Relaxed structures: Ag5CuAl4

One point defect at a time was put into Ag5CuAl4: Ag-on-Al antisite (site 4 of 4); Ag vacancy (site 3 of 5); Ag vacancy (site 5 of 5). The perfect cell has 40 atoms. Its lattice was held, and the atoms relaxed.

Ag5CuAl4 (Pm), relaxed in r2SCAN:
{"group": "Pm", "cell": {"a": 2.892, "b": 4.511, "c": 12.226, "beta": 96.79}, "sites": [["Ag", "1a", 0.0614, 0, 0.1224], ["Ag", "1a", 0.2635, 0, 0.5271], ["Ag", "1b", 0.1352, 0.5, 0.2708], ["Ag", "1b", 0.335, 0.5, 0.6699], ["Ag", "1b", 0.9375, 0.5, 0.875], ["Al", "1a", 0.6622, 0, 0.3239], ["Al", "1a", 0.8738, 0, 0.7473], ["Al", "1b", 0.5307, 0.5, 0.0613], ["Al", "1b", 0.736, 0.5, 0.4727], ["Cu", "1a", 0.4649, 0, 0.9296]]}

Ag5CuAl4 (Pm), relaxed in PBEsol:
{"group": "Pm", "cell": {"a": 2.887, "b": 4.48, "c": 12.121, "beta": 96.84}, "sites": [["Ag", "1a", 0.0608, 0, 0.1222], ["Ag", "1a", 0.2629, 0, 0.5264], ["Ag", "1b", 0.1362, 0.5, 0.2716], ["Ag", "1b", 0.3354, 0.5, 0.6705], ["Ag", "1b", 0.9376, 0.5, 0.8751], ["Al", "1a", 0.661, 0, 0.3221], ["Al", "1a", 0.8731, 0, 0.7459], ["Al", "1b", 0.5309, 0.5, 0.0619], ["Al", "1b", 0.7375, 0.5, 0.4747], ["Cu", "1a", 0.4647, 0, 0.9296]]}

A neutral Ag-on-Al antisite (site 4 of 4) in Ag5CuAl4 (Pm), 40-atom cell, relaxed in r2SCAN:
40
Lattice="4.5111 5.7838 0 -4.5111 5.7838 0 0 -1.4459 12.1399" pbc="T T T"
Cu 0 1.496 0.803
Cu 0 4.308 0.844
Cu 0 7.257 0.842
Cu 0 10.078 0.802
Ag -2.258 2.894 1.536
Ag 2.258 2.894 1.536
Ag -2.226 5.785 1.492
Ag 2.226 5.785 1.492
Ag 0 -0.002 3.135
Al 0 2.819 3.056
Al 0 5.783 3.052
Al 0 8.748 3.058
Ag -2.18 4.322 4.027
Ag 2.18 4.322 4.027
Ag -2.183 7.244 4.021
Ag 2.183 7.244 4.021
Ag 0 1.45 5.724
Ag 0 10.114 5.734
Ag 0 4.329 5.811
Ag 0 7.23 5.797
Al -2.256 2.89 6.41
Al 2.256 2.89 6.41
Al -2.267 5.783 6.382
Al 2.267 5.783 6.382
Al 0 -0.004 8.2
Al 0 2.889 8.218
Al 0 5.78 8.22
Al 0 8.685 8.218
Ag -2.257 7.23 8.837
Ag 2.257 7.23 8.837
Ag -2.256 4.34 8.854
Ag 2.256 4.34 8.854
Ag 0 1.453 10.62
Ag 0 7.225 10.621
Ag 0 4.337 10.672
Ag 0 10.126 10.661
Al -2.257 2.885 11.397
Al 2.257 2.885 11.397
Al -2.256 5.793 11.397
Al 2.256 5.793 11.397

A neutral Ag-on-Al antisite (site 4 of 4) in Ag5CuAl4 (Pm), 40-atom cell, relaxed in PBEsol:
40
Lattice="4.48 5.7747 0 -4.48 5.7747 0 0 -1.4437 12.0352" pbc="T T T"
Cu 0 1.466 0.802
Cu 0 4.295 0.844
Cu 0 7.25 0.843
Cu 0 10.092 0.802
Ag -2.243 2.889 1.516
Ag 2.243 2.889 1.516
Ag -2.207 5.775 1.483
Ag 2.207 5.775 1.483
Al 0 2.791 3.046
Al 0 5.773 3.044
Al 0 8.759 3.048
Ag 0 -0.001 3.125
Ag -2.165 4.315 3.98
Ag 2.165 4.315 3.98
Ag -2.166 7.231 3.976
Ag 2.166 7.231 3.976
Ag 0 1.444 5.682
Ag 0 10.102 5.692
Ag 0 4.322 5.763
Ag 0 7.221 5.753
Al -2.239 2.885 6.328
Al 2.239 2.885 6.328
Al -2.248 5.774 6.304
Al 2.248 5.774 6.304
Al 0 -0.002 8.148
Al 0 2.883 8.166
Al 0 5.772 8.172
Al 0 8.67 8.164
Ag -2.236 4.333 8.764
Ag 2.236 4.333 8.764
Ag -2.24 7.219 8.758
Ag 2.24 7.219 8.758
Ag 0 1.448 10.54
Ag 0 7.218 10.546
Ag 0 4.331 10.586
Ag 0 10.111 10.558
Al -2.24 2.883 11.291
Al 2.24 2.883 11.291
Al -2.239 5.781 11.291
Al 2.239 5.781 11.291

A neutral Ag vacancy (site 3 of 5) in Ag5CuAl4 (Pm), 40-atom cell, relaxed in r2SCAN:
39
Lattice="4.5111 5.7838 0 -4.5111 5.7838 0 0 -1.4459 12.1399" pbc="T T T"
Cu 0 7.252 0.847
Cu 0 1.431 0.868
Cu 0 4.34 0.854
Cu 0 10.119 0.85
Ag -2.249 2.895 1.539
Ag 2.249 2.895 1.539
Ag -2.248 5.783 1.539
Ag 2.248 5.783 1.539
Al 0 0.029 3.086
Al 0 2.913 3.087
Al 0 5.763 3.085
Al 0 8.651 3.085
Ag -2.256 7.228 4.037
Ag 2.256 7.228 4.037
Ag -2.388 4.338 4.066
Ag 2.388 4.338 4.066
Ag 0 4.334 5.641
Ag 0 1.389 5.779
Ag 0 7.28 5.775
Al -2.315 2.932 6.383
Al 2.315 2.932 6.383
Al -2.312 5.743 6.384
Al 2.312 5.743 6.384
Al 0 0.005 8.156
Al 0 2.899 8.164
Al 0 5.775 8.162
Al 0 8.661 8.156
Ag -2.281 4.336 8.814
Ag 2.281 4.336 8.814
Ag -2.262 7.228 8.877
Ag 2.262 7.228 8.877
Ag 0 4.342 10.637
Ag 0 7.241 10.626
Ag 0 10.125 10.646
Ag 0 1.44 10.658
Al -2.256 2.898 11.404
Al 2.256 2.898 11.404
Al -2.255 5.779 11.401
Al 2.255 5.779 11.401

A neutral Ag vacancy (site 3 of 5) in Ag5CuAl4 (Pm), 40-atom cell, relaxed in PBEsol:
39
Lattice="4.48 5.7747 0 -4.48 5.7747 0 0 -1.4437 12.0352" pbc="T T T"
Cu 0 4.334 0.848
Cu 0 7.241 0.842
Cu 0 10.104 0.842
Cu 0 1.424 0.862
Ag -2.233 2.889 1.523
Ag 2.233 2.889 1.523
Ag -2.232 5.775 1.523
Ag 2.232 5.775 1.523
Al 0 0.02 3.083
Al 0 2.904 3.077
Al 0 5.757 3.074
Al 0 8.645 3.082
Ag -2.354 4.331 4.012
Ag 2.354 4.331 4.012
Ag -2.24 7.217 3.995
Ag 2.24 7.217 3.995
Ag 0 4.328 5.615
Ag 0 1.413 5.74
Ag 0 7.243 5.736
Al -2.312 2.931 6.302
Al 2.312 2.931 6.302
Al -2.31 5.73 6.303
Al 2.31 5.73 6.303
Al 0 0.009 8.107
Al 0 2.897 8.119
Al 0 5.764 8.116
Al 0 8.646 8.108
Ag -2.267 4.331 8.729
Ag 2.267 4.331 8.729
Ag -2.246 7.218 8.793
Ag 2.246 7.218 8.793
Ag 0 4.336 10.548
Ag 0 7.229 10.54
Ag 0 1.436 10.571
Ag 0 10.109 10.555
Al -2.241 2.893 11.297
Al 2.241 2.893 11.297
Al -2.239 5.77 11.295
Al 2.239 5.77 11.295

A neutral Ag vacancy (site 5 of 5) in Ag5CuAl4 (Pm), 40-atom cell, relaxed in r2SCAN:
39
Lattice="4.5111 5.7838 0 -4.5111 5.7838 0 0 -1.4459 12.1399" pbc="T T T"
Cu 0.008 1.436 0.856
Cu -0.008 4.351 0.861
Cu -0.008 7.22 0.856
Cu 0.008 10.135 0.861
Ag 2.256 2.844 1.529
Ag -2.256 2.941 1.529
Ag 2.256 5.784 1.516
Al 0.064 0.001 2.998
Al 0 2.893 3.046
Al -0.064 5.785 2.998
Al 0 8.677 3.046
Ag -2.256 4.368 3.949
Ag -2.256 7.196 3.942
Ag 2.256 4.33 4.005
Ag 2.256 7.236 4.001
Ag 0.007 1.447 5.724
Ag -0.003 4.333 5.741
Ag -0.007 7.231 5.724
Ag 0.003 10.117 5.741
Al -2.256 2.892 6.392
Al 2.256 2.882 6.407
Al -2.256 5.787 6.377
Al 2.256 5.788 6.387
Al 0.002 0.001 8.21
Al 0.002 2.888 8.22
Al -0.002 5.785 8.21
Al -0.002 8.672 8.22
Ag -2.256 4.339 8.835
Ag 2.256 4.337 8.855
Ag -2.256 7.215 8.887
Ag 2.256 7.243 8.86
Ag -0.005 1.449 10.662
Ag -0.021 4.339 10.679
Ag 0.005 7.233 10.662
Ag 0.021 10.123 10.679
Al 2.256 2.877 11.403
Al 2.256 5.799 11.399
Al -2.256 2.93 11.507
Al -2.256 5.745 11.509

A neutral Ag vacancy (site 5 of 5) in Ag5CuAl4 (Pm), 40-atom cell, relaxed in PBEsol:
39
Lattice="4.48 5.7747 0 -4.48 5.7747 0 0 -1.4437 12.0352" pbc="T T T"
Cu 0.009 1.432 0.85
Cu -0.01 4.345 0.855
Cu -0.009 7.207 0.85
Cu 0.01 10.12 0.855
Ag -2.24 2.921 1.514
Ag 2.24 2.855 1.515
Ag 2.24 5.775 1.502
Al 0.063 0 2.986
Al 0 2.888 3.038
Al -0.063 5.775 2.986
Al 0 8.663 3.038
Ag -2.24 4.361 3.899
Ag -2.24 7.185 3.894
Ag 2.24 4.326 3.966
Ag 2.24 7.223 3.962
Ag 0.008 1.443 5.681
Ag -0.004 4.325 5.695
Ag -0.008 7.217 5.681
Ag 0.004 10.1 5.695
Al -2.24 2.889 6.311
Al 2.24 2.876 6.324
Al -2.24 5.776 6.295
Al 2.24 5.779 6.309
Al 0.002 0.003 8.162
Al 0.003 2.883 8.17
Al -0.002 5.778 8.162
Al -0.003 8.658 8.17
Ag -2.24 4.333 8.749
Ag 2.24 4.331 8.769
Ag -2.24 7.203 8.808
Ag 2.24 7.235 8.777
Ag -0.006 1.447 10.578
Ag -0.023 4.332 10.587
Ag 0.006 7.221 10.578
Ag 0.023 10.107 10.587
Al 2.24 2.877 11.294
Al 2.24 5.788 11.29
Al -2.24 2.93 11.41
Al -2.24 5.734 11.412
